Relaxed structures: Hg3S2F2

The amount of O in Hg3S2F2 was varied, by putting it in place of one F atom in cells of 56, 28 and 14 atoms. In each cell the atoms and the lattice relaxed.

Hg3S2F2 (I213), relaxed in r2SCAN (our DFT code):
{"group": "I2_13", "cell": {"a": 8.183}, "sites": [["F", "8a", 0.217, 0.217, 0.217], ["Hg", "12b", 0, 0.25, 0.9222], ["S", "8a", 0.0387, 0.4613, 0.5387]]}

Hg3S2F2 (I213), relaxed in PBEsol (our DFT code):
{"group": "I2_13", "cell": {"a": 8.135}, "sites": [["F", "8a", 0.223, 0.223, 0.223], ["Hg", "12b", 0, 0.25, 0.9206], ["S", "8a", 0.0389, 0.4611, 0.5389]]}

Hg3S2F2 (I213), relaxed in LDA (VASP):
{"group": "I2_13", "cell": {"a": 7.988}, "sites": [["F", "8a", 0.2138, 0.2138, 0.2138], ["Hg", "12b", 0, 0.25, 0.9187], ["S", "8a", 0.0437, 0.4563, 0.5437]]}

Hg3S2F2 (I213), relaxed in r2SCAN-L (VASP):
{"group": "I2_13", "cell": {"a": 8.204}, "sites": [["F", "8a", 0.2146, 0.2146, 0.2146], ["Hg", "12b", 0, 0.25, 0.9196], ["S", "8a", 0.041, 0.459, 0.541]]}

Hg3S2F2 (I213), relaxed in r2SCAN+D4 (our DFT code):
{"group": "I2_13", "cell": {"a": 8.131}, "sites": [["F", "8a", 0.2142, 0.2142, 0.2142], ["Hg", "12b", 0, 0.25, 0.9217], ["S", "8a", 0.0402, 0.4598, 0.5402]]}

O substituting for F in Hg3S2F2 (I213), 6.25% O, spin-polarized, relaxed in r2SCAN (our DFT code):
{"group": "R3", "cell": {"a": 11.521, "c": 28.616}, "sites": [["F", "3a", 0, 0, 0.391], ["F", "3a", 0, 0, 0.6455], ["F", "3a", 0, 0, 0.8964], ["F", "9b", 0.0154, 0.473, 0.374], ["F", "9b", 0.019, 0.4734, 0.6199], ["F", "9b", 0.023, 0.4681, 0.8702], ["F", "9b", 0.0264, 0.4776, 0.119], ["Hg", "9b", 0.1294, 0.4297, 0.5252], ["Hg", "9b", 0.1331, 0.4421, 0.2803], ["Hg", "9b", 0.1337, 0.4433, 0.0309], ["Hg", "9b", 0.1603, 0.4583, 0.7753], ["Hg", "9b", 0.1882, 0.1389, 0.9659], ["Hg", "9b", 0.192, 0.1376, 0.7222], ["Hg", "9b", 0.1959, 0.1269, 0.2223], ["Hg", "9b", 0.1976, 0.1242, 0.4727], ["O", "3a", 0, 0, 0.1314], ["S", "3a", 0, 0, 0.015], ["S", "3a", 0, 0, 0.2697], ["S", "3a", 0, 0, 0.5197], ["S", "3a", 0, 0, 0.7703], ["S", "9b", 0.0244, 0.5513, 0.9945], ["S", "9b", 0.0244, 0.552, 0.744], ["S", "9b", 0.0268, 0.5516, 0.4947], ["S", "9b", 0.0319, 0.5559, 0.2427]]}

O substituting for F in Hg3S2F2 (I213), 6.25% O, spin-polarized, relaxed in PBEsol (our DFT code):
{"group": "R3", "cell": {"a": 11.411, "c": 28.543}, "sites": [["F", "3a", 0, 0, 0.3879], ["F", "3a", 0, 0, 0.6423], ["F", "3a", 0, 0, 0.8954], ["F", "9b", 0.0137, 0.4748, 0.3746], ["F", "9b", 0.0161, 0.4765, 0.6208], ["F", "9b", 0.0213, 0.472, 0.8711], ["F", "9b", 0.025, 0.4811, 0.1198], ["Hg", "9b", 0.13, 0.4302, 0.5256], ["Hg", "9b", 0.1356, 0.442, 0.03], ["Hg", "9b", 0.1362, 0.4418, 0.2799], ["Hg", "9b", 0.1648, 0.4587, 0.7748], ["Hg", "9b", 0.1898, 0.138, 0.9661], ["Hg", "9b", 0.1944, 0.1362, 0.7229], ["Hg", "9b", 0.1959, 0.13, 0.2217], ["Hg", "9b", 0.1989, 0.124, 0.4725], ["O", "3a", 0, 0, 0.1307], ["S", "3a", 0, 0, 0.0151], ["S", "3a", 0, 0, 0.2692], ["S", "3a", 0, 0, 0.5193], ["S", "3a", 0, 0, 0.7705], ["S", "9b", 0.0263, 0.5532, 0.995], ["S", "9b", 0.027, 0.5534, 0.7443], ["S", "9b", 0.0294, 0.5543, 0.4948], ["S", "9b", 0.0338, 0.5565, 0.2428]]}

O substituting for F in Hg3S2F2 (I213), 6.25% O, spin-polarized, relaxed in r2SCAN+D4 (our DFT code):
{"group": "R3", "cell": {"a": 11.449, "c": 28.343}, "sites": [["F", "3a", 0, 0, 0.3934], ["F", "3a", 0, 0, 0.6456], ["F", "3a", 0, 0, 0.8934], ["F", "9b", 0.0149, 0.4712, 0.3725], ["F", "9b", 0.0227, 0.4733, 0.6194], ["F", "9b", 0.0257, 0.4722, 0.8696], ["F", "9b", 0.026, 0.4761, 0.1186], ["Hg", "9b", 0.1331, 0.4429, 0.0304], ["Hg", "9b", 0.1336, 0.436, 0.5259], ["Hg", "9b", 0.1349, 0.4412, 0.2791], ["Hg", "9b", 0.1564, 0.4581, 0.7769], ["Hg", "9b", 0.1917, 0.1371, 0.9682], ["Hg", "9b", 0.192, 0.1395, 0.7218], ["Hg", "9b", 0.1955, 0.131, 0.2227], ["Hg", "9b", 0.1961, 0.1288, 0.4722], ["O", "3a", 0, 0, 0.1344], ["S", "3a", 0, 0, 0.017], ["S", "3a", 0, 0, 0.2709], ["S", "3a", 0, 0, 0.5203], ["S", "3a", 0, 0, 0.7705], ["S", "9b", 0.0255, 0.5543, 0.7434], ["S", "9b", 0.0262, 0.5545, 0.9939], ["S", "9b", 0.0269, 0.5541, 0.4941], ["S", "9b", 0.0314, 0.556, 0.2426]]}

O substituting for F in Hg3S2F2 (I213), 6.25% O, spin-polarized, relaxed in HSE06 (our DFT code):
{"group": "R3", "cell": {"a": 11.732, "c": 29.261}, "sites": [["F", "3a", 0, 0, 0.3829], ["F", "3a", 0, 0, 0.6399], ["F", "3a", 0, 0, 0.9001], ["F", "9b", 0.0077, 0.4524, 0.8709], ["F", "9b", 0.01, 0.476, 0.6216], ["F", "9b", 0.0198, 0.4828, 0.3795], ["F", "9b", 0.0236, 0.4888, 0.1203], ["Hg", "9b", 0.1229, 0.4139, 0.5231], ["Hg", "9b", 0.1315, 0.449, 0.2826], ["Hg", "9b", 0.1343, 0.4432, 0.0313], ["Hg", "9b", 0.1666, 0.4591, 0.7728], ["Hg", "9b", 0.1806, 0.1421, 0.9608], ["Hg", "9b", 0.1924, 0.1337, 0.7236], ["Hg", "9b", 0.1974, 0.1085, 0.2228], ["Hg", "9b", 0.1985, 0.1194, 0.473], ["O", "3a", 0, 0, 0.123], ["S", "3a", 0, 0, 0.0097], ["S", "3a", 0, 0, 0.2671], ["S", "3a", 0, 0, 0.5167], ["S", "3a", 0, 0, 0.7691], ["S", "9b", 0.0166, 0.538, 0.9958], ["S", "9b", 0.0209, 0.5437, 0.7456], ["S", "9b", 0.0226, 0.5379, 0.4967], ["S", "9b", 0.0307, 0.5556, 0.2433]]}

O substituting for F in Hg3S2F2 (I213), 12.5% O, spin-polarized, relaxed in r2SCAN (our DFT code):
{"group": "R3", "cell": {"a": 11.485, "c": 14.323}, "sites": [["F", "3a", 0, 0, 0.7131], ["F", "9b", 0.0155, 0.5473, 0.7516], ["F", "9b", 0.0229, 0.5479, 0.2607], ["Hg", "9b", 0.1297, 0.6935, 0.4453], ["Hg", "9b", 0.1572, 0.6988, 0.9464], ["Hg", "9b", 0.1943, 0.0658, 0.5626], ["Hg", "9b", 0.1951, 0.0625, 0.0516], ["O", "3a", 0, 0, 0.2334], ["S", "3a", 0, 0, 0.4668], ["S", "3a", 0, 0, 0.9565], ["S", "9b", 0.0223, 0.4703, 0.5095], ["S", "9b", 0.0273, 0.473, 0.0156]]}

O substituting for F in Hg3S2F2 (I213), 12.5% O, spin-polarized, relaxed in PBEsol (our DFT code):
{"group": "R3", "cell": {"a": 11.403, "c": 14.21}, "sites": [["F", "3a", 0, 0, 0.7187], ["F", "9b", 0.0123, 0.5414, 0.7504], ["F", "9b", 0.0214, 0.5422, 0.2592], ["Hg", "9b", 0.1302, 0.6922, 0.4456], ["Hg", "9b", 0.1607, 0.7003, 0.9474], ["Hg", "9b", 0.1945, 0.0601, 0.0513], ["Hg", "9b", 0.1952, 0.0656, 0.562], ["O", "3a", 0, 0, 0.2341], ["S", "3a", 0, 0, 0.4661], ["S", "3a", 0, 0, 0.9553], ["S", "9b", 0.0221, 0.4684, 0.5097], ["S", "9b", 0.0272, 0.4732, 0.0163]]}

O substituting for F in Hg3S2F2 (I213), 12.5% O, spin-polarized, relaxed in r2SCAN+D4 (our DFT code):
{"group": "R3", "cell": {"a": 11.414, "c": 14.223}, "sites": [["F", "3a", 0, 0, 0.7129], ["F", "9b", 0.0168, 0.549, 0.753], ["F", "9b", 0.0244, 0.551, 0.2616], ["Hg", "9b", 0.131, 0.6935, 0.4452], ["Hg", "9b", 0.1559, 0.6977, 0.9457], ["Hg", "9b", 0.1949, 0.0609, 0.052], ["Hg", "9b", 0.1949, 0.0646, 0.5615], ["O", "3a", 0, 0, 0.2303], ["S", "3a", 0, 0, 0.4649], ["S", "3a", 0, 0, 0.9555], ["S", "9b", 0.0235, 0.4694, 0.5104], ["S", "9b", 0.0278, 0.4717, 0.016]]}

O substituting for F in Hg3S2F2 (I213), 12.5% O, spin-polarized, relaxed in HSE06 (our DFT code):
{"group": "R3", "cell": {"a": 11.634, "c": 14.546}, "sites": [["F", "3a", 0, 0, 0.7272], ["F", "9b", 0.0077, 0.5324, 0.7489], ["F", "9b", 0.0146, 0.5304, 0.256], ["Hg", "9b", 0.1325, 0.6954, 0.446], ["Hg", "9b", 0.1596, 0.7013, 0.9479], ["Hg", "9b", 0.1955, 0.0656, 0.5614], ["Hg", "9b", 0.1962, 0.0639, 0.051], ["O", "3a", 0, 0, 0.2437], ["S", "3a", 0, 0, 0.4718], ["S", "3a", 0, 0, 0.9618], ["S", "9b", 0.0192, 0.4745, 0.5077], ["S", "9b", 0.0247, 0.4773, 0.0129]]}

O substituting for F in Hg3S2F2 (I213), 25% O, spin-polarized, relaxed in r2SCAN (our DFT code) (doubtful):
{"group": "R3", "cell": {"a": 11.384, "c": 7.297}, "sites": [["F", "9b", 0.015, 0.4635, 0.4928], ["Hg", "9b", 0.156, 0.454, 0.1047], ["Hg", "9b", 0.2011, 0.1211, 0.8913], ["O", "3a", 0, 0, 0.5239], ["S", "3a", 0, 0, 0.0735], ["S", "9b", 0.025, 0.5535, 0.9787]]}

O substituting for F in Hg3S2F2 (I213), 25% O, spin-polarized, relaxed in PBEsol (our DFT code):
{"group": "R3", "cell": {"a": 11.256, "c": 7.278}, "sites": [["F", "9b", 0.0146, 0.4661, 0.4962], ["Hg", "9b", 0.1603, 0.4546, 0.1026], ["Hg", "9b", 0.202, 0.1219, 0.8902], ["O", "3a", 0, 0, 0.5222], ["S", "3a", 0, 0, 0.0732], ["S", "9b", 0.0277, 0.5558, 0.9792]]}

O substituting for F in Hg3S2F2 (I213), 25% O, spin-polarized, relaxed in LDA (VASP):
{"group": "R3", "cell": {"a": 11.055, "c": 7.199}, "sites": [["F", "9b", 0.0182, 0.4639, 0.4932], ["Hg", "9b", 0.1603, 0.4533, 0.1029], ["Hg", "9b", 0.2036, 0.1264, 0.8905], ["O", "3a", 0, 0, 0.5315], ["S", "3a", 0, 0, 0.0776], ["S", "9b", 0.0323, 0.5622, 0.977]]}

O substituting for F in Hg3S2F2 (I213), 25% O, spin-polarized, relaxed in r2SCAN-L (VASP):
{"group": "R3", "cell": {"a": 11.419, "c": 7.322}, "sites": [["F", "9b", 0.0175, 0.4641, 0.4915], ["Hg", "9b", 0.156, 0.4534, 0.1033], ["Hg", "9b", 0.2015, 0.1247, 0.8919], ["O", "3a", 0, 0, 0.5319], ["S", "3a", 0, 0, 0.0772], ["S", "9b", 0.0268, 0.5569, 0.977]]}

O substituting for F in Hg3S2F2 (I213), 25% O, spin-polarized, relaxed in r2SCAN+D4 (our DFT code):
{"group": "R3", "cell": {"a": 11.308, "c": 7.239}, "sites": [["F", "9b", 0.017, 0.4649, 0.4914], ["Hg", "9b", 0.1548, 0.4538, 0.1058], ["Hg", "9b", 0.2005, 0.1255, 0.8907], ["O", "3a", 0, 0, 0.5303], ["S", "3a", 0, 0, 0.076], ["S", "9b", 0.0262, 0.5559, 0.9766]]}

O substituting for F in Hg3S2F2 (I213), 25% O, spin-polarized, relaxed in HSE06 (our DFT code):
{"group": "R3", "cell": {"a": 11.551, "c": 7.397}, "sites": [["F", "9b", 0.008, 0.4646, 0.9963], ["Hg", "9b", 0.1591, 0.4542, 0.6025], ["Hg", "9b", 0.2022, 0.114, 0.3937], ["O", "3a", 0, 0, 0.0039], ["S", "3a", 0, 0, 0.5654], ["S", "9b", 0.0219, 0.5458, 0.4843]]}
